Relaxed structures from a DFT study of H on N's site in Si3N4 (P31c)

They can include metastable forms and reference structures, such as a clean host or a free molecule. Learned potentials proposed many of the starting structures, and made any amorphous part.

A periodic cell (HN95Si72, charge +1, atomic moments summing to 0.5 μB), relaxed in r2SCAN:
168
Lattice="0 13.4278 0 11.6288 6.7139 0 -3.8763 6.7139 -11.2395" pbc="T T T"
Si 3.664 12.871 -11.236
Si 1.574 17.254 -11.237
N -2.659 8.905 -11.021
N 1.252 11.319 -11.02
N -2.449 13.42 -11.018
N 5.335 13.384 -10.996
N 1.209 15.568 -11.019
N -2.639 17.961 -11.027
N 5.106 18.062 -11.039
N 1.401 20.122 -11.017
N 5.07 22.258 -11.033
N 2.715 9.339 -9.706
N -1.684 11.133 -9.711
N 2.864 13.116 -9.704
N -1.155 16.028 -9.701
N 6.586 16.194 -9.702
N 2.186 17.829 -9.705
N -1.102 19.846 -9.716
N 6.724 19.835 -9.702
N 6.023 24.469 -9.705
Si 1.324 12.305 -9.593
Si 6.082 12.738 -9.583
Si -1.623 12.865 -9.593
N 0.011 13.429 -9.587
H 7.679 13.881 -9.576
Si 0.328 15.125 -9.591
Si 8.066 15.361 -9.58
Si -2.532 18.88 -9.593
Si 5.183 19.032 -9.601
Si 2.236 19.564 -9.597
N 3.861 20.146 -9.598
Si 4.181 21.841 -9.599
N -0.002 8.953 -8.752
N 3.886 15.673 -8.749
N 7.755 22.358 -8.732
Si -0.239 7.271 -8.431
Si 1.573 9.604 -8.429
Si -1.32 10.023 -8.426
Si 3.666 13.989 -8.44
Si -2.295 16.262 -8.414
Si 5.435 16.361 -8.423
Si 2.528 16.706 -8.426
Si 7.531 20.671 -8.415
Si 6.398 23.369 -8.411
N -2.622 8.89 -8.189
N 1.207 11.291 -8.21
N -2.445 13.45 -8.2
N 5.333 13.451 -8.229
N 1.258 15.54 -8.208
N -2.642 17.959 -8.181
N 5.061 18.033 -8.205
N 1.401 20.161 -8.217
N 5.115 22.233 -8.207
N -1.032 7.029 -6.9
N 2.18 9.029 -6.896
N -1.147 10.822 -6.888
N 6.593 10.799 -6.902
N 7.765 13.427 -6.898
N 2.871 13.738 -6.902
N -1.679 15.726 -6.878
N 6.065 15.751 -6.908
N 2.712 17.52 -6.891
N 6.723 20.439 -6.884
Si 2.232 7.295 -6.789
Si 0.327 11.731 -6.777
Si 8.064 11.715 -6.788
N 0.016 13.43 -6.768
Si -1.619 13.994 -6.769
Si 6.135 14.019 -6.798
Si 1.333 14.552 -6.781
Si 9.075 14.565 -6.798
Si 4.176 18.448 -6.775
N 3.861 20.145 -6.778
Si 5.187 21.251 -6.777
N 3.88 11.188 -5.936
N -0.004 17.905 -5.932
N 7.755 17.905 -5.929
Si -0.224 6.166 -5.621
Si 2.528 10.154 -5.618
Si 5.448 10.531 -5.619
Si 3.664 12.875 -5.622
Si -1.349 16.868 -5.613
Si 6.4 16.875 -5.621
Si 1.567 17.251 -5.616
Si 9.327 17.256 -5.62
Si 7.536 19.591 -5.605
N 1.417 6.694 -5.402
N 5.084 8.846 -5.398
N 1.253 11.316 -5.393
N 8.995 11.316 -5.405
N 5.314 13.402 -5.42
N 1.211 15.561 -5.394
N 8.956 15.564 -5.408
N 5.123 18.034 -5.399
N 9.183 20.115 -5.386
N -1.157 2.623 -4.079
N -1.03 6.409 -4.09
N 2.721 9.335 -4.086
N 6.063 11.111 -4.09
N 2.856 13.126 -4.09
N 6.59 16.048 -4.093
N 2.184 17.829 -4.088
N 9.942 17.825 -4.085
N 6.735 19.835 -4.071
Si 2.245 6.135 -3.98
N 3.877 6.713 -3.971
Si 4.191 8.413 -3.972
Si 1.326 12.308 -3.97
Si 9.069 12.307 -3.98
Si 6.122 12.846 -3.984
N 7.752 13.428 -4.007
Si 0.316 15.132 -3.966
Si 8.061 15.131 -3.985
Si 5.198 19.023 -3.973
Si 10.005 19.558 -3.96
N 0.006 13.428 -3.935
N 0.005 8.951 -3.123
N 7.756 8.952 -3.115
N 3.874 15.673 -3.122
Si -0.219 7.263 -2.813
Si 7.546 7.265 -2.798
Si 1.576 9.604 -2.812
Si 9.325 9.606 -2.806
Si 6.401 9.985 -2.812
Si 3.656 13.987 -2.814
Si 5.449 16.321 -2.812
Si 2.524 16.707 -2.812
Si 10.28 16.694 -2.816
N 1.423 6.732 -2.592
N 5.128 8.822 -2.589
N 1.213 11.296 -2.582
N 8.954 11.294 -2.595
N 5.296 13.451 -2.601
N 1.244 15.545 -2.577
N 8.995 15.542 -2.601
N 5.096 18.008 -2.59
N 9.195 20.166 -2.568
N 2.726 4.116 -1.29
N 6.743 7.027 -1.263
N 2.203 9.015 -1.29
N 9.941 9.036 -1.263
N 6.583 10.811 -1.281
N 2.844 13.742 -1.278
N 10.598 13.745 -1.282
N 6.056 15.744 -1.276
N 10.468 17.519 -1.281
Si 4.204 5.019 -1.17
N 3.887 6.716 -1.161
Si 2.254 7.284 -1.173
Si 5.202 7.838 -1.162
Si 0.313 11.714 -1.162
Si 8.047 11.739 -1.181
N 7.732 13.435 -1.183
Si 6.104 14.011 -1.17
Si 9.059 14.542 -1.183
Si 10.013 7.305 -1.142
Si 1.324 14.57 -1.141
N 0.017 13.428 -1.039
N 0.004 4.511 -0.344
N 3.869 11.188 -0.298
N 7.753 17.901 -0.322
Si 1.582 3.877 -0.021
Si 2.546 10.114 -0.006
Si 10.267 10.215 -0.03
Si 3.639 12.876 -0.011
Si 11.407 12.903 -0.001
Si 6.398 16.867 -0.001
Si 9.309 17.217 -0.029

A periodic cell (HN95Si72, charge +2), relaxed in r2SCAN:
168
Lattice="0 13.4278 0 11.6288 6.7139 0 -3.8763 6.7139 -11.2395" pbc="T T T"
N -2.643 8.858 -11.016
N 1.254 11.321 -11.024
N -2.453 13.398 -11.021
N 5.257 13.408 -11.023
N 1.202 15.565 -11.023
N -2.628 18.028 -11.01
N 5.12 18.02 -11.021
N 1.435 20.124 -11.029
N 5.086 22.263 -11.03
N 2.723 9.336 -9.706
N -1.683 11.114 -9.705
N 2.852 13.113 -9.706
N 6.586 16.014 -9.716
N -1.158 16.053 -9.705
N 2.182 17.83 -9.71
N -0.995 19.85 -9.714
N 6.727 19.832 -9.709
N 6.058 24.511 -9.717
Si 1.306 12.299 -9.591
Si 5.746 12.709 -9.58
Si -1.629 12.853 -9.595
N 0.001 13.43 -9.59
H 7.981 13.504 -9.587
Si 0.318 15.129 -9.595
Si 8.116 15.295 -9.589
Si -2.403 18.931 -9.588
Si 5.195 19.019 -9.599
Si 2.251 19.562 -9.601
N 3.879 20.138 -9.599
Si 4.19 21.836 -9.601
N 3.873 15.681 -8.753
N 7.751 22.375 -8.753
N 0.014 8.955 -8.746
Si -0.191 7.278 -8.415
Si 1.588 9.607 -8.422
Si -1.31 10.008 -8.424
Si 3.592 14.023 -8.423
Si -2.305 16.289 -8.43
Si 5.436 16.326 -8.419
Si 2.517 16.717 -8.427
Si 7.531 20.68 -8.429
Si 6.403 23.379 -8.405
N -2.611 8.836 -8.202
N 1.206 11.292 -8.205
N -2.45 13.454 -8.212
N 5.266 13.456 -8.188
N 1.256 15.534 -8.212
N -2.678 18.007 -8.213
N 5.094 18.007 -8.212
N 1.435 20.164 -8.211
N 5.117 22.248 -8.212
N -1.024 7.018 -6.905
N 2.192 9.03 -6.892
N -1.156 10.81 -6.889
N 6.587 10.811 -6.906
N 7.751 13.432 -6.893
N 2.841 13.74 -6.888
N -1.693 15.747 -6.894
N 6.062 15.741 -6.904
N 2.715 17.523 -6.895
N 6.728 20.448 -6.898
Si 2.253 7.295 -6.781
Si 0.316 11.732 -6.776
Si 8.055 11.727 -6.783
N -0.005 13.431 -6.771
Si -1.634 14.008 -6.78
Si 6.125 14.019 -6.772
Si 9.082 14.546 -6.78
Si 1.306 14.556 -6.774
Si 4.19 18.44 -6.785
N 3.879 20.139 -6.785
Si 5.194 21.256 -6.781
N 3.876 11.193 -5.937
N 0 17.906 -5.937
N 7.752 17.901 -5.939
Si -0.214 6.164 -5.619
Si 2.525 10.157 -5.614
Si 5.442 10.534 -5.617
Si 3.653 12.876 -5.616
Si -1.348 16.873 -5.617
Si 6.4 16.872 -5.618
Si 1.571 17.255 -5.615
Si 9.322 17.253 -5.618
Si 7.533 19.589 -5.621
N 1.426 6.693 -5.401
N 5.083 8.849 -5.403
N 1.247 11.319 -5.394
N 8.998 11.324 -5.413
N 5.304 13.402 -5.407
N 1.203 15.567 -5.394
N 8.955 15.56 -5.408
N 5.121 18.026 -5.403
N 9.176 20.12 -5.395
N -1.164 2.622 -4.086
N -1.026 6.409 -4.093
N 2.717 9.339 -4.083
N 6.065 11.113 -4.092
N 2.851 13.125 -4.086
N 6.593 16.047 -4.091
N 2.184 17.828 -4.084
N 9.94 17.825 -4.087
N 6.726 19.832 -4.092
Si 2.248 6.134 -3.976
N 3.877 6.715 -3.975
Si 4.186 8.416 -3.979
Si 1.32 12.31 -3.969
Si 9.074 12.309 -3.981
Si 6.124 12.844 -3.978
N 7.753 13.428 -4.004
Si 0.308 15.133 -3.971
Si 8.064 15.13 -3.978
Si 5.192 19.02 -3.98
Si 9.998 19.558 -3.972
N -0.001 13.43 -3.936
N 0.005 8.949 -3.123
N 7.748 8.949 -3.124
N 3.876 15.669 -3.122
Si -0.217 7.26 -2.815
Si 7.528 7.264 -2.822
Si 1.572 9.609 -2.81
Si 9.315 9.605 -2.818
Si 6.397 9.987 -2.813
Si 3.66 13.984 -2.817
Si 5.449 16.323 -2.815
Si 2.524 16.701 -2.813
Si 10.283 16.692 -2.823
N 1.424 6.734 -2.591
N 5.114 8.837 -2.595
N 1.21 11.302 -2.578
N 8.961 11.292 -2.597
N 5.301 13.45 -2.596
N 1.238 15.542 -2.58
N 9.001 15.538 -2.595
N 5.088 18.009 -2.593
N 9.173 20.154 -2.58
N 2.724 4.099 -1.283
N 6.703 7.022 -1.297
N 2.182 9.024 -1.278
N 9.933 9.018 -1.28
N 6.592 10.806 -1.28
N 2.847 13.737 -1.281
N 10.606 13.725 -1.282
N 6.064 15.741 -1.283
N 10.475 17.519 -1.283
Si 4.196 5.019 -1.173
N 3.873 6.716 -1.164
Si 2.243 7.287 -1.169
Si 9.993 7.293 -1.165
Si 5.175 7.847 -1.177
Si 0.311 11.724 -1.16
Si 8.064 11.719 -1.173
N 7.757 13.42 -1.176
Si 6.132 14.009 -1.178
Si 9.075 14.534 -1.179
Si 1.323 14.552 -1.165
N -0.004 13.429 -1.04
N 0.001 4.468 -0.305
N 3.877 11.193 -0.316
N 7.746 17.897 -0.319
Si 9.309 17.216 -0.055
Si 1.589 3.852 -0.011
Si 7.467 6.151 -0.037
Si 2.543 10.138 -0.012
Si 10.269 10.159 -0.028
Si 5.452 10.536 -0.004
Si 3.685 12.883 -0.034
Si 11.408 12.877 -0.001
Si 6.391 16.856 -0.002

A periodic cell (HN95Si72, charge -1, atomic moments summing to 0.5 μB), relaxed in r2SCAN:
168
Lattice="0 13.4278 0 11.6288 6.7139 0 -3.8763 6.7139 -11.2395" pbc="T T T"
Si -2.33 10.515 -11.227
Si 3.659 12.883 -11.234
Si 5.439 23.988 -11.22
N 5.114 18.081 -11.052
N 1.476 20.106 -11.059
N -2.728 8.838 -10.993
N 1.238 11.309 -11.023
N -2.451 13.422 -11.024
N 5.274 13.431 -11.03
N 1.228 15.549 -11.023
N -2.58 18.019 -11.021
N 5.074 22.287 -11.034
N 2.711 9.337 -9.711
N -1.699 11.119 -9.713
N 2.834 13.127 -9.711
N -1.142 16.037 -9.718
N 6.566 16.252 -9.688
N 2.185 17.829 -9.712
N -0.805 19.665 -9.693
N 6.731 19.839 -9.711
N 6.01 24.555 -9.699
Si 1.315 12.302 -9.599
Si -1.632 12.848 -9.603
Si 6.268 12.981 -9.612
N -0.001 13.423 -9.593
Si 0.327 15.121 -9.6
Si 7.884 15.086 -9.568
Si -2.407 18.961 -9.556
Si 5.194 19.036 -9.606
Si 2.262 19.566 -9.61
N 3.884 20.157 -9.606
Si 4.19 21.856 -9.604
H -2.966 6.854 -9.283
N -0.019 8.946 -8.754
N 3.857 15.673 -8.736
N 7.754 22.379 -8.747
Si 6.394 23.434 -8.458
Si -0.18 7.244 -8.449
Si 1.557 9.601 -8.439
Si -1.39 9.977 -8.441
Si 3.658 13.973 -8.437
Si -2.29 16.282 -8.43
Si 5.415 16.362 -8.43
Si 2.512 16.707 -8.425
Si 7.533 20.696 -8.433
N -2.698 8.887 -8.203
N 1.204 11.289 -8.214
N 5.27 13.433 -8.211
N -2.45 13.453 -8.214
N 1.235 15.546 -8.203
N -2.595 17.957 -8.178
N 5.04 18.041 -8.21
N 1.469 20.189 -8.215
N 5.127 22.254 -8.218
N -1.024 7.023 -6.925
N 2.18 9.042 -6.898
N -1.158 10.806 -6.904
N 6.602 10.804 -6.907
N 7.751 13.426 -6.891
N 2.839 13.739 -6.897
N -1.68 15.719 -6.89
N 6.047 15.757 -6.907
N 2.704 17.532 -6.891
N 6.73 20.45 -6.898
Si 2.258 7.312 -6.783
Si 0.313 11.72 -6.788
Si 8.074 11.721 -6.821
N 0.002 13.421 -6.776
Si -1.627 13.992 -6.782
Si 6.111 14.014 -6.833
Si 1.312 14.551 -6.781
Si 9.065 14.564 -6.837
Si 4.172 18.458 -6.78
N 3.881 20.16 -6.772
Si 5.202 21.272 -6.791
N 3.88 11.197 -5.935
N -0.003 17.907 -5.934
N 7.751 17.906 -5.933
Si -0.224 6.172 -5.638
Si 2.528 10.166 -5.623
Si 5.456 10.544 -5.634
Si 3.662 12.887 -5.63
Si -1.355 16.87 -5.629
Si 6.396 16.873 -5.629
Si 9.324 17.245 -5.631
Si 1.565 17.253 -5.613
Si 7.531 19.59 -5.619
N 1.423 6.695 -5.409
N 5.088 8.857 -5.406
N 1.248 11.32 -5.396
N 8.994 11.32 -5.416
N 5.308 13.416 -5.422
N 1.203 15.565 -5.392
N 8.961 15.555 -5.419
N 5.118 18.037 -5.404
N 9.176 20.112 -5.397
N -1.155 2.626 -4.09
N -1.028 6.418 -4.102
N 2.718 9.343 -4.091
N 6.065 11.121 -4.097
N 2.853 13.122 -4.09
N 6.593 16.053 -4.095
N 2.179 17.825 -4.078
N 9.938 17.828 -4.093
N 6.729 19.839 -4.084
Si 2.243 6.134 -3.982
N 3.874 6.719 -3.975
Si 4.19 8.422 -3.984
Si 1.321 12.307 -3.966
Si 9.069 12.311 -3.998
Si 6.123 12.858 -3.999
N 0.002 13.428 -3.951
N 7.754 13.434 -4.015
Si 0.313 15.13 -3.962
Si 8.071 15.135 -3.995
Si 5.193 19.026 -3.978
Si 10 19.561 -3.969
N 0.004 8.961 -3.129
N 7.755 8.955 -3.131
N 3.873 15.668 -3.125
Si -0.222 7.273 -2.821
Si 7.539 7.268 -2.806
Si 1.573 9.614 -2.812
Si 9.328 9.608 -2.813
Si 6.404 9.99 -2.822
Si 3.651 13.982 -2.808
Si 5.446 16.324 -2.82
Si 2.517 16.694 -2.798
Si 10.283 16.713 -2.807
N 1.419 6.736 -2.599
N 5.124 8.829 -2.599
N 1.206 11.299 -2.577
N 8.963 11.299 -2.612
N 5.303 13.462 -2.61
N 1.248 15.523 -2.574
N 9.004 15.552 -2.608
N 5.074 18.009 -2.596
N 9.187 20.177 -2.588
N 2.709 4.078 -1.264
N 6.721 7.014 -1.285
N 2.197 9.022 -1.291
N 9.941 9.052 -1.274
N 6.611 10.806 -1.291
N 2.867 13.732 -1.26
N 10.608 13.754 -1.285
N 6.063 15.752 -1.29
N 10.47 17.522 -1.267
Si 4.179 5.004 -1.165
N 3.874 6.709 -1.168
Si 2.246 7.291 -1.175
Si 5.196 7.829 -1.176
Si 8.066 11.749 -1.196
N 7.766 13.447 -1.206
Si 6.143 14.021 -1.196
Si 9.076 14.569 -1.179
Si 9.992 7.313 -1.144
Si 0.316 11.72 -1.129
N 0 13.423 -1.075
Si 1.324 14.544 -1.123
N 0.005 4.503 -0.351
N 3.916 11.154 -0.384
N 7.74 17.91 -0.324
Si 2.56 10.141 -0.018
Si 10.269 10.211 -0.013
Si 5.476 10.521 -0.011
Si 3.724 12.836 -0.029
Si 11.413 12.893 -0.009
Si 6.401 16.872 -0.005

A periodic cell (HN47Si36, charge +2), relaxed in HSE06:
84
Lattice="3.8763 -6.7139 5.6197 -7.7525 0 5.6197 -3.8763 -6.7139 -5.6197" pbc="T T T"
H -3.852 -6.724 -3.969
N -2.675 -8.862 -2.586
N -6.338 -6.68 -2.585
N -2.612 -4.599 -2.585
N -1.692 -11.119 -1.28
N -5.042 -9.333 -1.284
N -3.875 -6.714 -1.272
N -8.78 -6.4 -1.277
N -1.022 -6.411 -1.282
N -5.559 -4.396 -1.284
N -1.152 -2.622 -1.279
Si -3.579 -8.42 -1.164
Si -5.499 -6.119 -1.162
Si -2.546 -5.605 -1.163
Si -1.36 -9.971 -0.034
Si -6.18 -9.608 0.003
Si -7.953 -7.263 -0.03
Si -0.216 -7.263 0.004
Si -5.229 -3.273 0.004
Si -2.312 -2.91 -0.035
N -2.632 -8.82 0.208
N -6.32 -6.738 0.208
N -2.673 -4.586 0.208
N -1.18 -10.814 1.524
N -5.567 -9.028 1.528
N -8.773 -6.997 1.525
N -1.025 -7.025 1.529
N -5.03 -4.089 1.531
N -1.671 -2.334 1.523
Si 0.35 -11.499 1.65
Si -10.144 -7.967 1.65
Si -2.556 -7.831 1.639
Si -5.501 -7.299 1.639
N -3.875 -6.715 1.613
Si -3.567 -5.015 1.639
Si -1.849 -0.669 1.651
N -3.881 -11.18 2.492
N -7.738 -4.477 2.492
N -0.004 -4.487 2.493
Si -4.134 -12.847 2.802
Si -2.327 -10.526 2.827
Si -5.233 -10.145 2.808
Si -0.225 -6.175 2.809
Si -7.95 -6.149 2.826
Si 1.565 -3.867 2.801
Si -6.166 -3.823 2.81
Si -1.347 -3.47 2.827
Si -9.056 -3.425 2.801
N -6.502 -11.32 3.035
N -2.662 -8.844 3.023
N -6.325 -6.699 3.023
N 1.427 -6.689 3.036
N -2.637 -4.601 3.023
N -6.549 -2.135 3.037
N -5.028 -9.327 4.335
N -1.034 -6.404 4.337
N -5.561 -4.408 4.337
Si -6.432 -12.303 4.458
Si -3.554 -8.409 4.45
N -3.875 -6.714 4.454
Si -5.503 -6.143 4.451
Si 2.244 -6.134 4.458
Si -2.567 -5.59 4.451
Si -7.437 -1.705 4.459
N -7.753 -8.953 5.308
N 0.003 -8.954 5.309
N -3.875 -2.235 5.31
Si -6.166 -9.566 5.603
Si -0.26 -7.274 5.605
Si -5.2 -3.302 5.607
N -6.532 -11.277 5.84
N -2.622 -8.82 5.836
N -6.324 -6.746 5.837
N 1.406 -6.734 5.841
N -2.678 -4.578 5.837
N -6.499 -2.128 5.841
N -5.565 -9.028 7.152
N -1.027 -7.025 7.154
N -5.031 -4.091 7.155
Si -2.563 -7.84 7.267
Si -5.506 -7.29 7.267
N -3.875 -6.715 7.3
Si -3.558 -5.015 7.267
N -3.875 -6.714 10.196

A periodic cell (HN47Si36, charge +1, net moment 1 μB), relaxed in HSE06:
84
Lattice="3.8763 -6.7139 5.6197 -7.7525 0 5.6197 -3.8763 -6.7139 -5.6197" pbc="T T T"
H -3.93 -6.283 -3.962
N -2.642 -8.914 -2.57
N -6.299 -6.702 -2.615
N -2.608 -4.551 -2.577
N -1.669 -11.136 -1.253
N -5.038 -9.351 -1.292
N -3.873 -6.725 -1.297
N -8.761 -6.411 -1.282
N -1.028 -6.407 -1.29
N -5.562 -4.406 -1.29
N -1.144 -2.619 -1.274
Si -3.573 -8.43 -1.185
Si -5.502 -6.136 -1.182
Si -2.556 -5.599 -1.193
Si -1.35 -9.943 -0.03
Si -6.173 -9.618 -0.001
Si -7.977 -7.282 -0.013
Si -0.218 -7.251 -0.002
Si -5.223 -3.285 -0.004
Si -2.313 -2.934 -0.033
N -2.633 -8.8 0.193
N -6.329 -6.758 0.2
N -2.685 -4.61 0.199
N -1.161 -10.679 1.535
N -5.555 -9.042 1.524
N -8.845 -7.025 1.52
N -1.016 -7.03 1.536
N -5.029 -4.104 1.525
N -1.721 -2.407 1.533
Si -10.272 -7.992 1.641
Si -2.555 -7.835 1.635
Si -5.507 -7.309 1.631
N -3.882 -6.725 1.612
Si -3.565 -5.029 1.636
Si 0.322 -11.506 1.654
Si -1.665 -0.712 1.66
N -3.861 -11.193 2.492
N -7.743 -4.488 2.485
N 0.013 -4.513 2.509
Si -4.087 -12.873 2.798
Si -2.311 -10.51 2.814
Si -5.213 -10.158 2.807
Si -7.981 -6.169 2.802
Si -0.208 -6.197 2.826
Si 1.589 -3.899 2.822
Si -6.169 -3.843 2.803
Si -1.346 -3.505 2.825
Si -9.058 -3.419 2.803
N -6.483 -11.328 3.039
N -2.678 -8.836 3.027
N -6.341 -6.71 3.012
N -2.624 -4.647 3.026
N -6.543 -2.154 3.033
N 1.452 -6.691 3.05
N -5.024 -9.324 4.328
N -5.547 -4.429 4.324
N -1.011 -6.425 4.359
Si -5.506 -6.159 4.44
Si -6.409 -12.296 4.479
Si -3.554 -8.416 4.457
N -3.874 -6.724 4.463
Si 2.276 -6.152 4.486
Si -2.551 -5.615 4.462
Si -7.421 -1.721 4.463
N 0.007 -8.97 5.299
N -7.745 -8.928 5.276
N -3.873 -2.254 5.321
Si -6.167 -9.557 5.598
Si -0.209 -7.291 5.626
Si -5.191 -3.333 5.609
N -6.529 -11.242 5.834
N -2.616 -8.831 5.839
N -6.321 -6.74 5.84
N -2.668 -4.589 5.839
N -6.493 -2.193 5.829
N 1.465 -6.787 5.865
N -5.554 -9.016 7.146
N -1.007 -7.039 7.157
N -5.022 -4.127 7.157
Si -2.545 -7.851 7.27
Si -5.493 -7.286 7.27
N -3.857 -6.725 7.303
Si -3.539 -5.028 7.277
N -3.839 -6.726 10.206

A periodic cell (HN47Si36), relaxed in HSE06:
84
Lattice="3.8763 -6.7139 5.6197 -7.7525 0 5.6197 -3.8763 -6.7139 -5.6197" pbc="T T T"
Si -2.774 -7.95 -3.988
H -3.971 -6.067 -3.954
N -6.242 -6.725 -2.652
N -2.643 -8.928 -2.573
N -2.604 -4.508 -2.561
N -5.05 -9.364 -1.292
N -3.876 -6.729 -1.297
N -8.737 -6.414 -1.291
N -1.035 -6.394 -1.291
N -5.566 -4.41 -1.292
N -1.145 -2.61 -1.268
N -1.662 -11.141 -1.237
Si -3.58 -8.439 -1.205
Si -5.512 -6.152 -1.198
Si -2.569 -5.596 -1.207
Si -1.348 -9.913 -0.042
Si -6.184 -9.617 -0.002
Si -8.021 -7.287 0.023
Si -0.223 -7.236 -0.006
Si -5.221 -3.292 -0.005
Si -2.321 -2.952 -0.023
N -2.643 -8.786 0.182
N -6.349 -6.766 0.199
N -2.7 -4.631 0.195
N -1.137 -10.563 1.542
N -5.551 -9.049 1.521
N -8.947 -7.021 1.516
N -1.014 -7.034 1.543
N -5.03 -4.107 1.53
N -1.798 -2.476 1.55
Si -2.559 -7.838 1.631
Si -5.521 -7.313 1.626
N -3.893 -6.734 1.615
Si -3.567 -5.039 1.639
Si 0.333 -11.42 1.655
Si -1.453 -0.783 1.66
N -3.84 -11.207 2.485
N -7.75 -4.493 2.481
N 0.018 -4.53 2.527
Si -4.028 -12.906 2.789
Si -2.297 -10.5 2.808
Si -5.196 -10.171 2.796
Si -8.027 -6.184 2.773
Si -0.196 -6.209 2.841
Si -6.176 -3.852 2.806
Si 1.592 -3.892 2.837
Si -1.356 -3.531 2.823
Si -9.05 -3.404 2.81
N -6.475 -11.326 3.035
N -2.687 -8.831 3.029
N -6.365 -6.714 3.003
N -2.618 -4.689 3.034
N -6.547 -2.16 3.027
N 1.469 -6.695 3.057
N -5.018 -9.32 4.313
N -5.546 -4.433 4.326
N -0.987 -6.438 4.383
Si -5.514 -6.161 4.429
Si -6.382 -12.29 4.481
Si -3.554 -8.416 4.459
N -3.878 -6.729 4.469
Si 2.297 -6.161 4.506
Si -2.538 -5.637 4.476
Si -7.414 -1.727 4.467
N -7.74 -8.904 5.247
N 0.005 -8.982 5.283
N -3.89 -2.26 5.345
Si -6.163 -9.534 5.581
Si -0.151 -7.305 5.646
Si -5.214 -3.333 5.629
N -6.515 -11.206 5.816
N -2.616 -8.839 5.839
N -6.321 -6.732 5.839
N -2.665 -4.593 5.84
N -6.516 -2.221 5.834
N 1.532 -6.838 5.881
N -5.55 -9.007 7.139
N -0.986 -7.055 7.159
N -5.026 -4.146 7.165
Si -2.53 -7.854 7.268
Si -5.485 -7.279 7.268
N -3.844 -6.728 7.301
Si -3.536 -5.029 7.279
N -3.809 -6.722 10.195

A periodic cell (HN47Si36, charge -1, net moment 1 μB), relaxed in HSE06:
84
Lattice="3.8763 -6.7139 5.6197 -7.7525 0 5.6197 -3.8763 -6.7139 -5.6197" pbc="T T T"
H -4.34 -6.051 -3.883
N -2.614 -8.902 -2.586
N -6.323 -6.767 -2.611
N -2.608 -4.525 -2.576
N -5.026 -9.375 -1.296
N -3.872 -6.728 -1.317
N -8.754 -6.421 -1.269
N -1.011 -6.391 -1.295
N -5.572 -4.418 -1.301
N -1.148 -2.622 -1.261
N -1.67 -11.131 -1.245
Si -3.561 -8.434 -1.234
Si -5.509 -6.163 -1.225
Si -2.557 -5.608 -1.229
Si -1.342 -9.914 -0.037
Si -6.16 -9.626 -0.009
Si -7.956 -7.3 0.013
Si -0.211 -7.239 -0.013
Si -5.23 -3.303 -0.011
Si -2.336 -2.95 -0.021
N -2.635 -8.778 0.173
N -6.295 -6.77 0.189
N -2.703 -4.637 0.177
N -5.547 -9.053 1.526
N -8.727 -7.09 1.536
N -1.007 -7.034 1.534
N -5.027 -4.107 1.531
N -1.85 -2.473 1.55
N -1.116 -10.525 1.552
Si -10.456 -7.804 1.643
Si -2.55 -7.84 1.625
Si -5.498 -7.314 1.626
N -3.874 -6.73 1.615
Si -3.557 -5.035 1.63
Si 0.302 -11.533 1.662
Si -1.494 -0.753 1.664
N -3.848 -11.212 2.489
N -7.734 -4.487 2.496
N 0.023 -4.516 2.513
Si -4.061 -12.913 2.806
Si -2.297 -10.503 2.797
Si -5.199 -10.177 2.805
Si -7.961 -6.192 2.776
Si -0.198 -6.194 2.829
Si 1.598 -3.855 2.822
Si -6.166 -3.842 2.818
Si -1.357 -3.515 2.806
Si -9.055 -3.419 2.814
N -6.473 -11.34 3.04
N -2.699 -8.834 3.024
N -6.303 -6.692 3.017
N -2.612 -4.688 3.029
N -6.555 -2.155 3.036
N 1.457 -6.695 3.05
N -5.023 -9.337 4.33
N -5.534 -4.413 4.342
N -0.999 -6.445 4.363
Si -5.49 -6.14 4.447
Si -6.401 -12.31 4.493
Si -3.56 -8.423 4.458
N -3.867 -6.73 4.48
Si 2.268 -6.154 4.508
Si -2.534 -5.635 4.469
Si -7.419 -1.724 4.495
N -7.731 -8.907 5.242
N -0.015 -8.988 5.269
N -3.851 -2.272 5.3
Si -6.173 -9.563 5.599
Si -0.18 -7.31 5.639
Si -5.202 -3.293 5.638
N -6.539 -11.237 5.83
N -2.628 -8.851 5.84
N -6.313 -6.73 5.842
N -2.644 -4.603 5.843
N -6.479 -2.166 5.84
N 1.469 -6.825 5.861
N -5.548 -9.015 7.144
N -1.014 -7.052 7.155
N -5.009 -4.136 7.161
Si -2.544 -7.861 7.27
Si -5.489 -7.285 7.273
N -3.852 -6.73 7.297
Si -3.532 -5.031 7.276
N -3.843 -6.722 10.186
